Relaxed structures: Ti2PtCu

One point defect at a time was put into Ti2PtCu: Cu vacancy; C interstitial. The perfect cell has 32 atoms. Its lattice was held, and the atoms relaxed.

Ti2PtCu (P4/mmm), relaxed in r2SCAN (VASP):
{"group": "P4/mmm", "cell": {"a": 3.909, "c": 3.846}, "sites": [["Cu", "1c", 0.5, 0.5, 0], ["Pt", "1a", 0, 0, 0], ["Ti", "2e", 0, 0.5, 0.5]]}

Ti2PtCu (P4/mmm), relaxed in PBEsol (GPAW):
{"group": "P4/mmm", "cell": {"a": 3.84, "c": 3.885}, "sites": [["Cu", "1c", 0.5, 0.5, 0], ["Pt", "1a", 0, 0, 0], ["Ti", "2e", 0, 0.5, 0.5]]}

A neutral Cu vacancy in Ti2PtCu (P4/mmm), 32-atom cell, relaxed in r2SCAN (VASP):
{"group": "I4/mmm", "cell": {"a": 11.056, "c": 7.692}, "sites": [["Cu", "2b", 0, 0, 0.5], ["Cu", "4c", 0, 0.5, 0], ["Cu", "8h", 0.2474, 0.2474, 0.5], ["Pt", "8i", 0, 0.2537, 0], ["Pt", "8j", 0, 0.248, 0.5], ["Ti", "16k", 0.1258, 0.3742, 0.25], ["Ti", "16m", 0.124, 0.124, 0.2406]]}

A neutral Cu vacancy in Ti2PtCu (P4/mmm), 32-atom cell, relaxed in PBEsol (GPAW):
{"group": "I4/mmm", "cell": {"a": 10.862, "c": 7.77}, "sites": [["Cu", "2b", 0, 0, 0.5], ["Cu", "4c", 0, 0.5, 0], ["Cu", "8h", 0.2482, 0.2482, 0.5], ["Pt", "8i", 0, 0.2525, 0], ["Pt", "8j", 0, 0.2483, 0.5], ["Ti", "16k", 0.1258, 0.3742, 0.25], ["Ti", "16m", 0.1241, 0.1241, 0.2421]]}

A neutral C interstitial in Ti2PtCu (P4/mmm), 32-atom cell, relaxed in r2SCAN (VASP):
{"group": "I4/mmm", "cell": {"a": 11.056, "c": 7.692}, "sites": [["C", "2a", 0, 0, 0], ["Cu", "4d", 0, 0.5, 0.25], ["Cu", "4e", 0, 0, 0.261], ["Cu", "8f", 0.25, 0.25, 0.25], ["Pt", "16n", 0, 0.2522, 0.2528], ["Ti", "8h", 0.127, 0.127, 0.5], ["Ti", "8h", 0.128, 0.128, 0], ["Ti", "16l", 0.1231, 0.3764, 0]]}

A neutral C interstitial in Ti2PtCu (P4/mmm), 32-atom cell, relaxed in PBEsol (GPAW):
{"group": "I4/mmm", "cell": {"a": 10.862, "c": 7.77}, "sites": [["C", "2a", 0, 0, 0], ["Cu", "4d", 0, 0.5, 0.25], ["Cu", "4e", 0, 0, 0.2579], ["Cu", "8f", 0.25, 0.25, 0.25], ["Pt", "16n", 0, 0.2519, 0.252], ["Ti", "8h", 0.1264, 0.1264, 0.5], ["Ti", "8h", 0.1295, 0.1295, 0], ["Ti", "16l", 0.1227, 0.3764, 0.5]]}
